Computed properties of TiMn4Al (F-43m)

The starting structure is a calculated one from the Alexandria database (agm001170701).

Method
PBEsol: plane-wave DFT (VASP), gave the structure
MACE-MPA-0: machine-learned potential, relaxed for itself
r2SCAN: meta-GGA DFT (GPAW), at the PBEsol geometry
TASK: meta-GGA DFT (VASP), at the PBEsol geometry

Computing times, on virtual CPUs of a shared Intel Xeon server
Method | k-points | One run
PBEsol (VASP) | 9×9×9 | not given
r2SCAN (GPAW) | 9×9×9 | 4.6 min on 8 CPUs
TASK (VASP) | 9×9×9 | not given
RPA@PBEsol (VASP) | n/a | not given
MACE-MPA-0 | n/a | under 1 s on 1 CPU
PBEsol+DMFT (w2dynamics) | 16×16×16 | not given
One run is the wall time to compute the 6-atom cell from scratch, at fixed geometry with those k-points, plus any analysis of its bands, orbitals and charges, which differs between methods. The RPA's time for a cell covers about twenty starts of its program, on the primitive cell and several k-meshes, which count as one run. DMFT's k-points and times are for primitive cells, which can have fewer atoms, and one run covers its bands and all the iterations of its loop.

The properties listed below are for a state with no moment on Mn. The formation energy's elemental references include antiferromagnetic fcc Mn. TASK is a meta-GGA for band gaps, whose exchange depends strongly on the kinetic energy density, with LDA correlation. The density of states is a broadened average over interpolated bands, and can be 20% or more from the value at the Fermi level itself.

Properties
Formation energy (eV/atom): PBEsol gives −0.290, MACE-MPA-0 gives −0.288
Volume per atom (Å³): PBEsol gives 11.91, MACE-MPA-0 gives 12.49
Bulk modulus (GPa): MACE-MPA-0 gives 182
Density of states at E_F (states/eV per atom): PBEsol gives 1.30, r2SCAN gives 1.15, TASK gives 1.14

It has no band gap in PBEsol, and the states at the Fermi level are mainly Mn d. Dynamical mean-field theory (PBEsol+DMFT in w2dynamics; U = 6 eV and J = 0.76 eV on Mn d; U = 3.7 eV and J = 0.57 eV on Ti d) describes the paramagnet at 600 K. Such results depend on U and J. The paramagnet is a Fermi liquid. It has a mass enhancement of 1.6 and no large unscreened d moment.

Stability
At 0 K, MACE-MPA-0 finds no imaginary vibration in a supercell of 48 atoms. The RPA's numerical error is about 5 meV per atom in a crystal with a clear gap and 15 in one without (40 in a magnetic metal), or at times three times that, so it doesn't resolve smaller differences. Its formation energies count from magnetic elements whose own energies can be 0.1 to 0.2 eV per atom off. In RPA@PBEsol (VASP), at the PBEsol geometry and so with some strain energy, this crystal's formation energy from the elements is −0.195 eV/atom.

Structure
Cubic, F-43m (No. 216), with a = 6.588 Å
Al 4c (1/4, 1/4, 1/4)
Ti 4a (0, 0, 0)
Mn 16e (0.124, 0.124, 0.624)